Relaxed structures: SrLa4Ag5

Films of SrLa4Ag5 with (110) faces were cut to different thicknesses. Each has the bulk's composition, and bare surfaces. The in-plane lattice was held at the bulk's, and all atoms relaxed.

SrLa4Ag5 (P4/mmm), relaxed in PBEsol:
{"group": "P4/mmm", "cell": {"a": 3.779, "c": 18.825}, "sites": [["Ag", "1d", 0.5, 0.5, 0.5], ["Ag", "2h", 0.5, 0.5, 0.1103], ["Ag", "2h", 0.5, 0.5, 0.3015], ["La", "2g", 0, 0, 0.2034], ["La", "2g", 0, 0, 0.4016], ["Sr", "1a", 0, 0, 0]]}

The (110) surface of SrLa4Ag5 (P4/mmm), 5.3 Å film, relaxed in r2SCAN:
20
Lattice="19.1209 0 0 0 5.4303 0 0 0 15.6721" pbc="T T F"
Sr 0 2.715 6.373
La 3.988 2.715 6.433
La 7.735 2.715 6.418
La 11.386 2.715 6.418
La 15.133 2.715 6.433
Ag 5.834 0 6.804
Ag 9.56 0 6.778
Ag 13.287 0 6.804
Ag 2.169 0 6.864
Ag 16.952 0 6.864
Ag 2.169 2.715 8.808
Ag 16.952 2.715 8.808
Ag 5.834 2.715 8.868
Ag 9.56 2.715 8.895
Ag 13.287 2.715 8.868
La 3.988 0 9.239
La 15.133 0 9.239
Sr 0 0 9.299
La 7.735 0 9.254
La 11.386 0 9.254

The (110) surface of SrLa4Ag5 (P4/mmm), 5.3 Å film, relaxed in PBEsol:
20
Lattice="18.8254 0 0 0 5.3442 0 0 0 15.6721" pbc="T T F"
Sr 0 2.672 6.381
La 3.949 2.672 6.425
La 7.641 2.672 6.39
La 11.185 2.672 6.39
La 14.877 2.672 6.425
Ag 9.413 0 6.809
Ag 2.157 0 6.901
Ag 5.767 0 6.852
Ag 13.058 0 6.852
Ag 16.668 0 6.901
Ag 2.157 2.672 8.771
Ag 5.767 2.672 8.82
Ag 13.058 2.672 8.82
Ag 16.668 2.672 8.771
Ag 9.413 2.672 8.863
La 3.949 0 9.247
La 14.877 0 9.247
Sr 0 0 9.291
La 7.641 0 9.282
La 11.185 0 9.282

The (110) surface of SrLa4Ag5 (P4/mmm), 8.0 Å film, relaxed in r2SCAN:
30
Lattice="19.1209 0 0 0 5.4303 0 0 0 18.3442" pbc="T T F"
Sr 0 2.715 6.367
La 3.98 2.715 6.479
La 7.713 2.715 6.476
La 11.408 2.715 6.476
La 15.141 2.715 6.479
Ag 2.109 0 6.656
Ag 5.782 0 6.676
Ag 9.56 0 6.662
Ag 13.339 0 6.676
Ag 17.012 0 6.656
Sr 0 0 9.172
La 3.87 0 9.172
La 7.663 0 9.172
La 11.458 0 9.172
La 15.251 0 9.172
Ag 2.217 2.715 9.172
Ag 5.74 2.715 9.172
Ag 9.56 2.715 9.172
Ag 13.381 2.715 9.172
Ag 16.904 2.715 9.172
Ag 2.109 0 11.689
Ag 5.782 0 11.669
Ag 9.56 0 11.682
Ag 13.339 0 11.669
Ag 17.012 0 11.689
La 3.98 2.715 11.865
La 7.713 2.715 11.868
La 11.408 2.715 11.868
La 15.141 2.715 11.865
Sr 0 2.715 11.977

The (110) surface of SrLa4Ag5 (P4/mmm), 8.0 Å film, relaxed in PBEsol:
30
Lattice="18.8254 0 0 0 5.3442 0 0 0 18.3442" pbc="T T F"
Sr 0 2.672 6.395
La 3.925 2.672 6.504
La 7.607 2.672 6.514
La 11.218 2.672 6.514
La 14.901 2.672 6.504
Ag 2.093 0 6.694
Ag 5.699 0 6.708
Ag 9.413 0 6.683
Ag 13.126 0 6.708
Ag 16.733 0 6.694
Sr 0 0 9.172
La 3.829 0 9.172
La 7.557 0 9.172
La 11.268 0 9.172
La 14.996 0 9.172
Ag 2.193 2.672 9.172
Ag 5.646 2.672 9.172
Ag 9.413 2.672 9.172
Ag 13.18 2.672 9.172
Ag 16.632 2.672 9.172
Ag 5.699 0 11.637
Ag 13.126 0 11.637
Ag 2.093 0 11.651
Ag 9.413 0 11.661
Ag 16.733 0 11.651
La 3.925 2.672 11.84
La 7.607 2.672 11.831
La 11.218 2.672 11.831
La 14.901 2.672 11.84
Sr 0 2.672 11.949

The (110) surface of SrLa4Ag5 (P4/mmm), 10.7 Å film, relaxed in r2SCAN:
40
Lattice="19.1209 0 0 0 5.4303 0 0 0 21.0164" pbc="T T F"
Sr 0 2.715 6.277
La 3.974 2.715 6.373
La 7.722 2.715 6.368
La 11.399 2.715 6.368
La 15.147 2.715 6.373
Ag 2.151 0 6.768
Ag 5.786 0 6.782
Ag 9.56 0 6.774
Ag 13.334 0 6.782
Ag 16.97 0 6.768
Ag 2.132 2.715 8.862
Ag 5.785 2.715 8.878
Ag 9.56 2.715 8.9
Ag 13.335 2.715 8.878
Ag 16.989 2.715 8.862
Sr 0 0 9.19
La 3.9 0 9.31
La 7.68 0 9.311
La 11.441 0 9.311
La 15.221 0 9.31
La 3.9 2.715 11.707
La 7.68 2.715 11.705
La 11.441 2.715 11.705
La 15.221 2.715 11.707
Sr 0 2.715 11.827
Ag 5.785 0 12.138
Ag 9.56 0 12.116
Ag 13.335 0 12.138
Ag 2.132 0 12.155
Ag 16.989 0 12.155
Ag 2.151 2.715 14.249
Ag 5.786 2.715 14.235
Ag 9.56 2.715 14.242
Ag 13.334 2.715 14.235
Ag 16.97 2.715 14.249
La 3.974 0 14.643
La 7.722 0 14.648
La 11.399 0 14.648
La 15.147 0 14.643
Sr 0 0 14.739

The (110) surface of SrLa4Ag5 (P4/mmm), 10.7 Å film, relaxed in PBEsol:
40
Lattice="18.8254 0 0 0 5.3442 0 0 0 21.0164" pbc="T T F"
Sr 0 2.672 6.317
La 3.924 2.672 6.399
La 7.604 2.672 6.43
La 11.221 2.672 6.43
La 14.902 2.672 6.399
Ag 2.15 0 6.852
Ag 5.709 0 6.883
Ag 9.413 0 6.891
Ag 13.117 0 6.883
Ag 16.675 0 6.852
Ag 2.102 2.672 8.841
Ag 16.723 2.672 8.841
Ag 5.686 2.672 8.862
Ag 9.413 2.672 8.891
Ag 13.14 2.672 8.862
Sr 0 0 9.216
La 3.854 0 9.374
La 7.561 0 9.417
La 11.264 0 9.417
La 14.971 0 9.374
La 3.854 2.672 11.643
La 7.561 2.672 11.6
La 11.264 2.672 11.6
La 14.971 2.672 11.643
Sr 0 2.672 11.8
Ag 9.413 0 12.125
Ag 2.102 0 12.176
Ag 5.686 0 12.154
Ag 13.14 0 12.154
Ag 16.723 0 12.176
Ag 5.709 2.672 14.134
Ag 9.413 2.672 14.125
Ag 13.117 2.672 14.134
Ag 2.15 2.672 14.164
Ag 16.675 2.672 14.164
La 3.924 0 14.618
La 7.604 0 14.586
La 11.221 0 14.586
La 14.902 0 14.618
Sr 0 0 14.7
